Relaxed structures: RbLiCl2

Films of RbLiCl2 with (100) faces were cut to different thicknesses. Each has the bulk's composition, and bare surfaces. Indices refer to the conventional cell of the ordered crystal (P4/nmm). The in-plane lattice was held at the bulk's, and all atoms relaxed.

RbLiCl2 (P4/nmm), relaxed in r2SCAN+rVV10:
{"group": "P4/nmm", "origin": 2, "cell": {"a": 4.727, "c": 9.051}, "sites": [["Cl", "2a", 0.25, 0.75, 0], ["Cl", "2c", 0.25, 0.25, 0.3401], ["Li", "2c", 0.25, 0.25, 0.0846], ["Rb", "2c", 0.25, 0.25, 0.6974]]}

The (100) surface of RbLiCl2 (P4/nmm), 4.7 Å film, relaxed in HSE06:
8
Lattice="4.7839 0 0 0 9.2659 0 0 0 15.359" pbc="T T F"
Cl 2.392 9.081 6.351
Cl 0 3.139 6.588
Li 0 0.856 6.728
Rb 0 6.374 6.694
Li 2.392 8.409 8.631
Rb 2.392 2.892 8.665
Cl 2.392 6.127 8.771
Cl 0 0.185 9.008

The (100) surface of RbLiCl2 (P4/nmm), 4.7 Å film, relaxed in PBEsol:
8
Lattice="4.7179 0 0 0 9.1016 0 0 0 15.359" pbc="T T F"
Cl 2.359 8.923 6.365
Cl 0 3.111 6.583
Li 0 0.832 6.703
Rb 0 6.286 6.736
Rb 2.359 2.816 8.622
Li 2.359 8.269 8.656
Cl 2.359 5.991 8.776
Cl 0 0.179 8.993

The (100) surface of RbLiCl2 (P4/nmm), 4.7 Å film, relaxed in r2SCAN:
8
Lattice="4.7664 0 0 0 9.1595 0 0 0 15.359" pbc="T T F"
Cl 2.383 8.985 6.355
Cl 0 3.126 6.578
Li 0 0.845 6.703
Rb 0 6.334 6.697
Rb 2.383 2.825 8.662
Li 2.383 8.314 8.656
Cl 2.383 6.034 8.781
Cl 0 0.175 9.004

The (100) surface of RbLiCl2 (P4/nmm), 4.7 Å film, relaxed in r2SCAN+rVV10:
8
Lattice="4.7266 0 0 0 9.0498 0 0 0 15.359" pbc="T T F"
Cl 2.363 8.874 6.357
Cl 0 3.099 6.566
Li 0 0.829 6.688
Rb 0 6.273 6.701
Rb 2.363 2.777 8.658
Li 2.363 8.22 8.671
Cl 2.363 5.951 8.793
Cl 0 0.176 9.002

The (100) surface of RbLiCl2 (P4/nmm), 7.1 Å film, relaxed in HSE06:
12
Lattice="4.7839 0 0 0 9.2659 0 0 0 17.7179" pbc="T T F"
Cl 2.392 9.031 6.33
Li 0 0.909 6.608
Cl 0 3.179 6.616
Rb 0 6.413 6.606
Cl 0 0.007 8.859
Rb 2.392 2.903 8.859
Cl 2.392 6.181 8.859
Li 2.392 8.527 8.859
Li 0 0.909 11.11
Cl 0 3.179 11.101
Rb 0 6.413 11.112
Cl 2.392 9.031 11.388

The (100) surface of RbLiCl2 (P4/nmm), 7.1 Å film, relaxed in PBEsol:
12
Lattice="4.7179 0 0 0 9.1016 0 0 0 17.7179" pbc="T T F"
Cl 2.359 8.87 6.355
Li 0 0.886 6.606
Cl 0 3.149 6.66
Rb 0 6.314 6.66
Rb 2.359 2.822 8.859
Cl 2.359 6.047 8.859
Li 2.359 8.379 8.859
Cl 0 9.096 8.859
Li 0 0.886 11.112
Cl 0 3.149 11.058
Rb 0 6.314 11.058
Cl 2.359 8.87 11.363

The (100) surface of RbLiCl2 (P4/nmm), 7.1 Å film, relaxed in r2SCAN:
12
Lattice="4.7664 0 0 0 9.1595 0 0 0 17.7179" pbc="T T F"
Cl 2.383 8.941 6.33
Li 0 0.893 6.59
Cl 0 3.16 6.633
Rb 0 6.359 6.621
Rb 2.383 2.82 8.859
Cl 2.383 6.085 8.859
Li 2.383 8.425 8.859
Cl 0 9.155 8.859
Li 0 0.893 11.128
Cl 0 3.16 11.085
Rb 0 6.359 11.097
Cl 2.383 8.941 11.388

The (100) surface of RbLiCl2 (P4/nmm), 7.1 Å film, relaxed in r2SCAN+rVV10:
12
Lattice="4.7266 0 0 0 9.0498 0 0 0 17.7179" pbc="T T F"
Cl 2.363 8.837 6.333
Li 0 0.877 6.58
Cl 0 3.133 6.643
Rb 0 6.293 6.631
Rb 2.363 2.762 8.859
Cl 2.363 5.998 8.859
Li 2.363 8.323 8.859
Cl 0 9.048 8.859
Li 0 0.877 11.138
Cl 0 3.133 11.075
Rb 0 6.293 11.087
Cl 2.363 8.837 11.385

The (100) surface of RbLiCl2 (P4/nmm), 9.4 Å film, relaxed in HSE06:
16
Lattice="4.7839 0 0 0 9.2659 0 0 0 20.0769" pbc="T T F"
Cl 2.392 8.976 6.263
Li 0 0.836 6.589
Cl 0 3.113 6.618
Rb 0 6.35 6.638
Li 2.392 8.473 8.685
Rb 2.392 2.839 8.812
Cl 0 9.222 8.822
Cl 2.392 6.142 8.863
Cl 0 3.124 11.213
Cl 2.392 0.044 11.255
Rb 0 6.427 11.265
Li 0 0.793 11.392
Rb 2.392 2.916 13.439
Cl 2.392 6.153 13.459
Li 2.392 8.43 13.487
Cl 0 0.29 13.814

The (100) surface of RbLiCl2 (P4/nmm), 9.4 Å film, relaxed in PBEsol:
16
Lattice="4.7179 0 0 0 9.1016 0 0 0 20.0769" pbc="T T F"
Cl 2.359 8.813 6.316
Li 0 0.813 6.599
Cl 0 3.084 6.665
Rb 0 6.253 6.727
Li 2.359 8.329 8.74
Rb 2.359 2.767 8.82
Cl 0 9.063 8.846
Cl 2.359 6.011 8.909
Cl 2.359 0.039 11.231
Cl 0 3.091 11.168
Li 0 0.772 11.337
Rb 0 6.334 11.257
Rb 2.359 2.848 13.35
Cl 2.359 6.018 13.412
Li 2.359 8.288 13.478
Cl 0 0.289 13.761

The (100) surface of RbLiCl2 (P4/nmm), 9.4 Å film, relaxed in r2SCAN:
16
Lattice="4.7664 0 0 0 9.1595 0 0 0 20.0769" pbc="T T F"
Cl 2.383 8.888 6.276
Li 0 0.831 6.574
Cl 0 3.104 6.636
Rb 0 6.304 6.662
Li 2.383 8.38 8.716
Rb 2.383 2.773 8.825
Cl 0 9.121 8.829
Cl 2.383 6.054 8.885
Cl 2.383 0.038 11.248
Cl 0 3.106 11.192
Rb 0 6.386 11.252
Li 0 0.779 11.361
Rb 2.383 2.855 13.415
Cl 2.383 6.055 13.441
Li 2.383 8.329 13.503
Cl 0 0.272 13.801

The (100) surface of RbLiCl2 (P4/nmm), 9.4 Å film, relaxed in r2SCAN+rVV10:
16
Lattice="4.7266 0 0 0 9.0498 0 0 0 20.0769" pbc="T T F"
Cl 2.363 8.779 6.29
Li 0 0.815 6.569
Cl 0 3.077 6.648
Rb 0 6.237 6.686
Li 2.363 8.28 8.733
Rb 2.363 2.721 8.833
Cl 0 9.02 8.836
Cl 2.363 5.967 8.906
Cl 2.363 0.03 11.241
Cl 0 3.083 11.171
Rb 0 6.328 11.244
Li 0 0.77 11.344
Rb 2.363 2.812 13.39
Cl 2.363 5.973 13.429
Li 2.363 8.235 13.508
Cl 0 0.271 13.787

The (100) surface of RbLiCl2 (P4/nmm), 11.8 Å film, relaxed in HSE06:
20
Lattice="4.7839 0 0 0 9.2659 0 0 0 22.4359" pbc="T T F"
Cl 2.392 9.008 6.249
Li 0 0.885 6.563
Cl 0 3.159 6.626
Rb 0 6.393 6.621
Li 2.392 8.52 8.703
Rb 2.392 2.881 8.84
Cl 0 9.255 8.79
Cl 2.392 6.181 8.863
Cl 2.392 0.036 11.218
Li 0 0.811 11.218
Cl 0 3.139 11.218
Rb 0 6.461 11.218
Rb 2.392 2.881 13.595
Cl 2.392 6.181 13.573
Cl 0 9.255 13.646
Li 2.392 8.52 13.733
Cl 0 3.159 15.81
Rb 0 6.393 15.815
Li 0 0.885 15.873
Cl 2.392 9.008 16.187

The (100) surface of RbLiCl2 (P4/nmm), 11.8 Å film, relaxed in PBEsol:
20
Lattice="4.7179 0 0 0 9.1016 0 0 0 22.4359" pbc="T T F"
Cl 2.359 8.844 6.306
Li 0 0.863 6.589
Cl 0 3.129 6.706
Rb 0 6.294 6.716
Li 2.359 8.371 8.749
Cl 0 9.09 8.824
Rb 2.359 2.809 8.882
Cl 2.359 6.048 8.911
Cl 2.359 0.026 11.218
Li 0 0.794 11.218
Cl 0 3.106 11.218
Rb 0 6.36 11.218
Cl 2.359 6.048 13.524
Rb 2.359 2.809 13.554
Cl 0 9.09 13.612
Li 2.359 8.371 13.687
Cl 0 3.129 15.73
Rb 0 6.294 15.72
Li 0 0.863 15.847
Cl 2.359 8.844 16.13

The (100) surface of RbLiCl2 (P4/nmm), 11.8 Å film, relaxed in r2SCAN:
20
Lattice="4.7664 0 0 0 9.1595 0 0 0 22.4359" pbc="T T F"
Cl 2.383 8.914 6.259
Li 0 0.873 6.551
Rb 0 6.34 6.646
Cl 0 3.143 6.651
Li 2.383 8.419 8.723
Cl 0 9.15 8.798
Rb 2.383 2.811 8.859
Cl 2.383 6.087 8.883
Cl 2.383 0.029 11.218
Li 0 0.799 11.218
Cl 0 3.12 11.218
Rb 0 6.409 11.218
Rb 2.383 2.811 13.577
Cl 2.383 6.087 13.553
Cl 0 9.15 13.637
Li 2.383 8.419 13.713
Cl 0 3.143 15.784
Rb 0 6.34 15.79
Li 0 0.873 15.885
Cl 2.383 8.914 16.177

The (100) surface of RbLiCl2 (P4/nmm), 11.8 Å film, relaxed in r2SCAN+rVV10:
20
Lattice="4.7266 0 0 0 9.0498 0 0 0 22.4359" pbc="T T F"
Cl 2.363 8.807 6.278
Li 0 0.858 6.555
Cl 0 3.116 6.678
Rb 0 6.273 6.676
Li 2.363 8.317 8.741
Cl 0 9.047 8.812
Rb 2.363 2.759 8.88
Cl 2.363 5.999 8.907
Cl 2.363 0.022 11.218
Li 0 0.79 11.218
Cl 0 3.098 11.218
Rb 0 6.346 11.218
Cl 2.363 5.999 13.529
Rb 2.363 2.759 13.556
Cl 0 9.047 13.624
Li 2.363 8.317 13.695
Cl 0 3.116 15.757
Rb 0 6.273 15.76
Li 0 0.858 15.881
Cl 2.363 8.807 16.158
